Crystal record: Zn4Sn3SiAs8 (C2)

Zn4Sn3SiAs8 was built from ZnGeAs2 (I-42d) by rearranging the Zn and Ge atoms into a pattern of space group Ama2, then replacing 25% of the Ge by Si in an ordered pattern, then replacing Ge by Sn.

How was it computed?
Structure relaxed by r2SCAN in the program VASP. Relaxed separately: PBEsol (GPAW) and the machine-learned potential PET-OMAD-S.

Computing times, on virtual CPUs of a shared Intel Xeon server
Method | k-points | One run
r2SCAN (VASP) | 5×5×4 | not given
PBEsol (GPAW) | 5×5×4 | 4.2 min on 8 CPUs
HSE06 (VASP) | 6×6×4 | not given
PET-OMAD-S | n/a | under 1 s on 1 CPU
One run is the wall time to compute the 16-atom cell from scratch, at fixed geometry with those k-points, plus any analysis of its bands, orbitals and charges, which differs between methods. HSE06 (VASP) takes its exact exchange from every second k-point along each axis.

Where are the atoms?
The crystal is monoclinic (C2). Its primitive cell in extended XYZ format, in Å:
16
Lattice="-2.8963 2.9019 -5.7938 2.8963 -2.9019 -5.7938 -5.7991 -5.8103 0" pbc="T T T"
Zn -2.981 -5.651 -2.92
Zn -2.818 -0.159 -2.92
Zn 0 0 -0.086
Zn -2.9 -2.905 -0.089
Si -2.9 -2.905 -5.741
Sn -5.661 -2.978 -2.88
Sn -0.138 -2.832 -2.88
Sn 0 0 -5.699
As -4.307 -4.175 -7.269
As -1.53 -1.373 -1.315
As -4.265 -1.413 -4.478
As -4.172 -7.308 -4.3
As -4.269 -4.437 -1.315
As -1.492 -1.635 -7.269
As -1.627 1.498 -4.3
As -1.534 -4.397 -4.478

Zn has 4 As at 2.39 to 2.57 Å; Si has 4 As at 2.38 to 2.44 Å; Sn has 4 As at 2.55 to 2.71 Å.

What does the calculation predict?
Method | Formation energy (eV/atom) | Volume per atom (Å³) | Bulk modulus (GPa)
r2SCAN | −0.233 | 24.38 | n/a
PBEsol | −0.123 | 24.09 | n/a
PET-OMAD-S | −0.128 | 24.13 | 59

It has no band gap in r2SCAN.

What is known of its stability?
At 0 K, PET-OMAD-S finds no imaginary vibration at the zone centre.